Relaxed structures: ZrO2

In ZrO2, every Zr atom was replaced by Ti, Sn or Hf. Each began in the structure of ZrO2, and the atoms and the lattice relaxed within its symmetry.

ZrO2 (Fm-3m), unstable to distortion according to a learned potential, relaxed in BLYP (SIESTA):
{"group": "Fm-3m", "cell": {"a": 5.179}, "sites": [["O", "8c", 0.25, 0.25, 0.25], ["Zr", "4a", 0, 0, 0]]}

TiO2 (Fm-3m), unstable to distortion according to a learned potential, relaxed in BLYP (SIESTA):
{"group": "Fm-3m", "cell": {"a": 4.887}, "sites": [["O", "8c", 0.25, 0.25, 0.25], ["Ti", "4a", 0, 0, 0]]}

SnO2 (Fm-3m), unstable to distortion according to a learned potential, relaxed in BLYP (SIESTA):
{"group": "Fm-3m", "cell": {"a": 5.256}, "sites": [["O", "8c", 0.25, 0.25, 0.25], ["Sn", "4a", 0, 0, 0]]}

HfO2 (Fm-3m), unstable to distortion according to a learned potential, relaxed in BLYP (SIESTA):
{"group": "Fm-3m", "cell": {"a": 5.134}, "sites": [["Hf", "4a", 0, 0, 0], ["O", "8c", 0.25, 0.25, 0.25]]}

TiO2 (Fm-3m), held on the lattice of ZrO2, relaxed in BLYP (SIESTA):
{"group": "Fm-3m", "cell": {"a": 5.179}, "sites": [["O", "8c", 0.25, 0.25, 0.25], ["Ti", "4a", 0, 0, 0]]}
